Relaxed structures: ZnSnBi2

Films of ZnSnBi2 with (11-20) faces were cut to different thicknesses. Each has the bulk's composition, and bare surfaces. Indices refer to the conventional cell of the ordered crystal (R3m). The in-plane lattice was held at the bulk's, and all atoms relaxed.

ZnSnBi2 (R3m), relaxed in PBEsol (VASP):
{"group": "R3m", "cell": {"a": 4.599, "c": 22.126}, "sites": [["Bi", "3a", 0, 0, 0.5141], ["Bi", "3a", 0, 0, 0.9905], ["Sn", "3a", 0, 0, 0.3828], ["Zn", "3a", 0, 0, 0.8627]]}

The (11-20) surface of ZnSnBi2 (R3m), 4.6 Å film, relaxed in PBEsol (VASP):
8
Lattice="7.8388 -0.0035 0 -2.6943 7.4954 0 0 0 15.2949" pbc="T T F"
Bi 3.876 0.327 6.043
Bi 6.193 3.732 6.358
Sn -1.05 6.462 7.159
Zn 3.902 2.588 7.497
Zn 2.555 6.336 7.798
Sn 0.297 2.715 8.136
Bi 4.846 7.48 8.937
Bi 2.529 4.074 9.252

The (11-20) surface of ZnSnBi2 (R3m), 6.9 Å film, relaxed in PBEsol (VASP):
12
Lattice="7.8388 -0.0035 0 -2.6943 7.4954 0 0 0 17.5898" pbc="T T F"
Bi 4.126 0.095 6.212
Bi 6.511 3.672 6.28
Zn 4.124 2.614 7.182
Sn -1.003 6.383 7.257
Sn -0.096 2.917 8.795
Bi 2.608 4.14 8.795
Zn 1.57 6.809 8.795
Bi 4.475 7.43 8.795
Sn -1.003 6.383 10.333
Zn 4.124 2.614 10.408
Bi 6.511 3.672 11.31
Bi 4.126 0.095 11.378

The (11-20) surface of ZnSnBi2 (R3m), 9.2 Å film, relaxed in PBEsol (VASP):
16
Lattice="7.8388 -0.0035 0 -2.6943 7.4954 0 0 0 19.8848" pbc="T T F"
Bi 4.059 0.055 6.093
Bi 6.497 3.645 6.306
Sn -1.046 6.419 7.046
Zn 4.134 2.53 7.167
Zn 1.958 6.646 8.591
Sn 0.044 2.929 8.778
Bi 4.76 7.466 8.841
Bi 2.743 4.024 8.902
Bi 4.091 0.277 10.983
Bi 6.107 3.718 11.043
Sn -1.304 6.677 11.106
Zn 3.305 2.899 11.293
Zn 2.787 6.277 12.717
Sn 0.301 2.671 12.839
Bi 5.15 7.392 13.579
Bi 2.712 3.802 13.792
